Relaxed structures: YScInN3

In YScInN3, one In atom in 8 was replaced by Ge, Sn or Pb. All runs used one cell of 48 atoms, in which the atoms and the lattice relaxed.

YScInN3 (Pmmn), relaxed in r2SCAN:
{"group": "Pmmn", "origin": 2, "cell": {"a": 3.316, "b": 4.73, "c": 9.875}, "sites": [["In", "2a", 0.25, 0.25, 0.2435], ["N", "2b", 0.25, 0.75, 0.2358], ["N", "2b", 0.25, 0.75, 0.585], ["N", "2b", 0.25, 0.75, 0.9254], ["Sc", "2a", 0.25, 0.25, 0.9233], ["Y", "2a", 0.25, 0.25, 0.5917]]}

YScInN3 (Pmmn), relaxed in PBEsol:
{"group": "Pmmn", "origin": 2, "cell": {"a": 3.301, "b": 4.702, "c": 9.812}, "sites": [["In", "2a", 0.25, 0.25, 0.244], ["N", "2b", 0.25, 0.75, 0.2356], ["N", "2b", 0.25, 0.75, 0.5833], ["N", "2b", 0.25, 0.75, 0.9264], ["Sc", "2a", 0.25, 0.25, 0.9237], ["Y", "2a", 0.25, 0.25, 0.5919]]}

YScInN3 (Pmmn), relaxed in r2SCAN+rVV10:
{"group": "Pmmn", "origin": 2, "cell": {"a": 3.308, "b": 4.718, "c": 9.852}, "sites": [["In", "2a", 0.25, 0.25, 0.2435], ["N", "2b", 0.25, 0.75, 0.2357], ["N", "2b", 0.25, 0.75, 0.5849], ["N", "2b", 0.25, 0.75, 0.9253], ["Sc", "2a", 0.25, 0.25, 0.9233], ["Y", "2a", 0.25, 0.25, 0.5917]]}

Ge substituting for In in YScInN3 (Pmmn), 1 in 8, relaxed in r2SCAN:
{"group": "Fmm2", "cell": {"a": 9.433, "b": 13.251, "c": 19.773}, "sites": [["Ge", "4a", 0, 0, 0.2402], ["In", "4a", 0, 0, 0.7538], ["In", "8c", 0, 0.2492, 0.2553], ["In", "16e", 0.2489, 0.125, 0.4962], ["N", "8b", 0.25, 0.25, 0.0835], ["N", "8b", 0.25, 0.25, 0.2569], ["N", "8b", 0.25, 0.25, 0.4127], ["N", "8c", 0, 0.1176, 0.1701], ["N", "8c", 0, 0.1233, 0.8369], ["N", "8c", 0, 0.125, 0.993], ["N", "8c", 0, 0.1256, 0.6681], ["N", "8c", 0, 0.1264, 0.4942], ["N", "8c", 0, 0.1287, 0.3408], ["N", "8d", 0.2376, 0, 0.2561], ["N", "8d", 0.2484, 0, 0.4118], ["N", "8d", 0.2496, 0, 0.582], ["Sc", "4a", 0, 0, 0.411], ["Sc", "4a", 0, 0, 0.9117], ["Sc", "8c", 0, 0.2478, 0.9137], ["Sc", "16e", 0.2433, 0.1248, 0.3364], ["Y", "4a", 0, 0, 0.0771], ["Y", "4a", 0, 0, 0.5779], ["Y", "8c", 0, 0.2499, 0.5788], ["Y", "16e", 0.2486, 0.1248, 0.6709]]}

Ge substituting for In in YScInN3 (Pmmn), 1 in 8, relaxed in PBEsol:
{"group": "Fmm2", "cell": {"a": 9.379, "b": 13.177, "c": 19.628}, "sites": [["Ge", "4a", 0, 0, 0.2443], ["In", "4a", 0, 0, 0.7534], ["In", "8c", 0, 0.2486, 0.2543], ["In", "16e", 0.2494, 0.125, 0.4965], ["N", "8b", 0.25, 0.25, 0.0843], ["N", "8b", 0.25, 0.25, 0.257], ["N", "8b", 0.25, 0.25, 0.4119], ["N", "8c", 0, 0.1183, 0.1694], ["N", "8c", 0, 0.1236, 0.8371], ["N", "8c", 0, 0.1249, 0.6673], ["N", "8c", 0, 0.1255, 0.9927], ["N", "8c", 0, 0.1258, 0.3395], ["N", "8c", 0, 0.1265, 0.4935], ["N", "8d", 0.2342, 0, 0.2565], ["N", "8d", 0.2494, 0, 0.4115], ["N", "8d", 0.2497, 0, 0.5828], ["Sc", "4a", 0, 0, 0.4116], ["Sc", "4a", 0, 0, 0.9121], ["Sc", "8c", 0, 0.2482, 0.9133], ["Sc", "16e", 0.2448, 0.1248, 0.3366], ["Y", "4a", 0, 0, 0.0779], ["Y", "4a", 0, 0, 0.578], ["Y", "8c", 0, 0.2499, 0.579], ["Y", "16e", 0.2493, 0.1248, 0.671]]}

Ge substituting for In in YScInN3 (Pmmn), 1 in 8, relaxed in r2SCAN+rVV10:
{"group": "Fmm2", "cell": {"a": 9.41, "b": 13.215, "c": 19.719}, "sites": [["Ge", "4a", 0, 0, 0.2417], ["In", "4a", 0, 0, 0.7537], ["In", "8c", 0, 0.2491, 0.255], ["In", "16e", 0.2491, 0.125, 0.4962], ["N", "8b", 0.25, 0.25, 0.0835], ["N", "8b", 0.25, 0.25, 0.257], ["N", "8b", 0.25, 0.25, 0.4127], ["N", "8c", 0, 0.1178, 0.1702], ["N", "8c", 0, 0.1234, 0.8368], ["N", "8c", 0, 0.1252, 0.9929], ["N", "8c", 0, 0.1254, 0.668], ["N", "8c", 0, 0.1264, 0.4939], ["N", "8c", 0, 0.1277, 0.3401], ["N", "8d", 0.237, 0, 0.2563], ["N", "8d", 0.2488, 0, 0.412], ["N", "8d", 0.2497, 0, 0.582], ["Sc", "4a", 0, 0, 0.4113], ["Sc", "4a", 0, 0, 0.9119], ["Sc", "8c", 0, 0.248, 0.9136], ["Sc", "16e", 0.244, 0.1248, 0.3364], ["Y", "4a", 0, 0, 0.0774], ["Y", "4a", 0, 0, 0.578], ["Y", "8c", 0, 0.2499, 0.5789], ["Y", "16e", 0.2489, 0.1248, 0.6709]]}

Sn substituting for In in YScInN3 (Pmmn), 1 in 8, relaxed in r2SCAN:
{"group": "Fmm2", "cell": {"a": 9.461, "b": 13.224, "c": 19.767}, "sites": [["In", "4a", 0, 0, 0.7534], ["In", "8c", 0, 0.2495, 0.7535], ["In", "16e", 0.25, 0.1248, 0.9965], ["N", "8b", 0.25, 0.25, 0.0829], ["N", "8b", 0.25, 0.25, 0.2572], ["N", "8b", 0.25, 0.25, 0.4122], ["N", "8c", 0, 0.121, 0.1705], ["N", "8c", 0, 0.1213, 0.3352], ["N", "8c", 0, 0.1244, 0.8367], ["N", "8c", 0, 0.1244, 0.6685], ["N", "8c", 0, 0.1259, 0.4926], ["N", "8c", 0, 0.126, 0.9926], ["N", "8d", 0.2416, 0, 0.2571], ["N", "8d", 0.2494, 0, 0.9127], ["N", "8d", 0.2499, 0, 0.582], ["Sc", "4a", 0, 0, 0.4145], ["Sc", "4a", 0, 0, 0.9137], ["Sc", "8c", 0, 0.2496, 0.9141], ["Sc", "16e", 0.2494, 0.1253, 0.8365], ["Sn", "4a", 0, 0, 0.2537], ["Y", "4a", 0, 0, 0.0784], ["Y", "4a", 0, 0, 0.5789], ["Y", "8c", 0, 0.2499, 0.579], ["Y", "16e", 0.2494, 0.1252, 0.6705]]}

Sn substituting for In in YScInN3 (Pmmn), 1 in 8, relaxed in PBEsol:
{"group": "Fmm2", "cell": {"a": 9.404, "b": 13.165, "c": 19.652}, "sites": [["In", "4a", 0, 0, 0.7532], ["In", "8c", 0, 0.2495, 0.7532], ["In", "16e", 0.25, 0.1249, 0.9968], ["N", "8b", 0.25, 0.25, 0.0838], ["N", "8b", 0.25, 0.25, 0.2572], ["N", "8b", 0.25, 0.25, 0.4116], ["N", "8c", 0, 0.1211, 0.1694], ["N", "8c", 0, 0.1215, 0.336], ["N", "8c", 0, 0.1244, 0.6675], ["N", "8c", 0, 0.1245, 0.8373], ["N", "8c", 0, 0.1259, 0.4926], ["N", "8c", 0, 0.126, 0.9925], ["N", "8d", 0.2422, 0, 0.2572], ["N", "8d", 0.2493, 0, 0.9121], ["N", "8d", 0.2499, 0, 0.583], ["Sc", "4a", 0, 0, 0.4144], ["Sc", "4a", 0, 0, 0.9136], ["Sc", "8c", 0, 0.2498, 0.9139], ["Sc", "16e", 0.2491, 0.1253, 0.8366], ["Sn", "4a", 0, 0, 0.2535], ["Y", "4a", 0, 0, 0.0783], ["Y", "4a", 0, 0, 0.5789], ["Y", "8c", 0, 0.25, 0.0789], ["Y", "16e", 0.2493, 0.1252, 0.6706]]}

Sn substituting for In in YScInN3 (Pmmn), 1 in 8, relaxed in r2SCAN+rVV10:
{"group": "Fmm2", "cell": {"a": 9.436, "b": 13.194, "c": 19.718}, "sites": [["In", "4a", 0, 0, 0.7534], ["In", "8c", 0, 0.2495, 0.7535], ["In", "16e", 0.25, 0.1249, 0.9965], ["N", "8b", 0.25, 0.25, 0.0828], ["N", "8b", 0.25, 0.25, 0.2572], ["N", "8b", 0.25, 0.25, 0.4123], ["N", "8c", 0, 0.121, 0.1705], ["N", "8c", 0, 0.1214, 0.3352], ["N", "8c", 0, 0.1244, 0.8367], ["N", "8c", 0, 0.1244, 0.6684], ["N", "8c", 0, 0.1259, 0.4926], ["N", "8c", 0, 0.1259, 0.9926], ["N", "8d", 0.2417, 0, 0.2571], ["N", "8d", 0.2495, 0, 0.9127], ["N", "8d", 0.25, 0, 0.5821], ["Sc", "4a", 0, 0, 0.4145], ["Sc", "4a", 0, 0, 0.9137], ["Sc", "8c", 0, 0.2497, 0.9141], ["Sc", "16e", 0.2493, 0.1253, 0.8365], ["Sn", "4a", 0, 0, 0.2537], ["Y", "4a", 0, 0, 0.0784], ["Y", "4a", 0, 0, 0.579], ["Y", "8c", 0, 0.25, 0.079], ["Y", "16e", 0.2494, 0.1252, 0.6705]]}

Pb substituting for In in YScInN3 (Pmmn), 1 in 8, relaxed in r2SCAN:
{"group": "Fmm2", "cell": {"a": 9.467, "b": 13.322, "c": 19.865}, "sites": [["In", "4a", 0, 0, 0.7532], ["In", "8c", 0, 0.2482, 0.7533], ["In", "16e", 0.2499, 0.125, 0.9968], ["N", "8b", 0.25, 0.25, 0.0817], ["N", "8b", 0.25, 0.25, 0.2571], ["N", "8b", 0.25, 0.25, 0.4127], ["N", "8c", 0, 0.1239, 0.4933], ["N", "8c", 0, 0.1245, 0.9925], ["N", "8c", 0, 0.1253, 0.8383], ["N", "8c", 0, 0.1254, 0.667], ["N", "8c", 0, 0.1289, 0.3411], ["N", "8c", 0, 0.1295, 0.1631], ["N", "8d", 0.2419, 0, 0.757], ["N", "8d", 0.25, 0, 0.9123], ["N", "8d", 0.25, 0, 0.0829], ["Pb", "4a", 0, 0, 0.2536], ["Sc", "4a", 0, 0, 0.4151], ["Sc", "4a", 0, 0, 0.9136], ["Sc", "8c", 0, 0.2494, 0.9139], ["Sc", "16e", 0.2483, 0.1258, 0.8375], ["Y", "4a", 0, 0, 0.0783], ["Y", "4a", 0, 0, 0.5795], ["Y", "8c", 0, 0.2493, 0.5783], ["Y", "16e", 0.2496, 0.1255, 0.6701]]}

Pb substituting for In in YScInN3 (Pmmn), 1 in 8, relaxed in PBEsol:
{"group": "Fmm2", "cell": {"a": 9.409, "b": 13.255, "c": 19.743}, "sites": [["In", "4a", 0, 0, 0.7529], ["In", "8c", 0, 0.2482, 0.7531], ["In", "16e", 0.25, 0.125, 0.9971], ["N", "8b", 0.25, 0.25, 0.0827], ["N", "8b", 0.25, 0.25, 0.2572], ["N", "8b", 0.25, 0.25, 0.4121], ["N", "8c", 0, 0.1242, 0.4932], ["N", "8c", 0, 0.1249, 0.9924], ["N", "8c", 0, 0.1252, 0.8388], ["N", "8c", 0, 0.1253, 0.6661], ["N", "8c", 0, 0.1281, 0.3415], ["N", "8c", 0, 0.1285, 0.1625], ["N", "8d", 0.2427, 0, 0.757], ["N", "8d", 0.2498, 0, 0.9118], ["N", "8d", 0.25, 0, 0.5837], ["Pb", "4a", 0, 0, 0.2533], ["Sc", "4a", 0, 0, 0.4149], ["Sc", "4a", 0, 0, 0.9134], ["Sc", "8c", 0, 0.2492, 0.9138], ["Sc", "16e", 0.2485, 0.1257, 0.8377], ["Y", "4a", 0, 0, 0.078], ["Y", "4a", 0, 0, 0.5793], ["Y", "8c", 0, 0.2492, 0.5783], ["Y", "16e", 0.2496, 0.1255, 0.6702]]}

Pb substituting for In in YScInN3 (Pmmn), 1 in 8, relaxed in r2SCAN+rVV10:
{"group": "Fmm2", "cell": {"a": 9.443, "b": 13.29, "c": 19.816}, "sites": [["In", "4a", 0, 0, 0.7531], ["In", "8c", 0, 0.2483, 0.7533], ["In", "16e", 0.25, 0.125, 0.9969], ["N", "8b", 0.25, 0.25, 0.0818], ["N", "8b", 0.25, 0.25, 0.2571], ["N", "8b", 0.25, 0.25, 0.4127], ["N", "8c", 0, 0.1239, 0.4932], ["N", "8c", 0, 0.1246, 0.9925], ["N", "8c", 0, 0.1253, 0.8382], ["N", "8c", 0, 0.1253, 0.667], ["N", "8c", 0, 0.1288, 0.341], ["N", "8c", 0, 0.1294, 0.1631], ["N", "8d", 0.2421, 0, 0.7571], ["N", "8d", 0.25, 0, 0.083], ["N", "8d", 0.25, 0, 0.9123], ["Pb", "4a", 0, 0, 0.2536], ["Sc", "4a", 0, 0, 0.415], ["Sc", "4a", 0, 0, 0.9136], ["Sc", "8c", 0, 0.2493, 0.9139], ["Sc", "16e", 0.2484, 0.1258, 0.8375], ["Y", "4a", 0, 0, 0.0783], ["Y", "4a", 0, 0, 0.5795], ["Y", "8c", 0, 0.2492, 0.5783], ["Y", "16e", 0.2496, 0.1255, 0.6701]]}
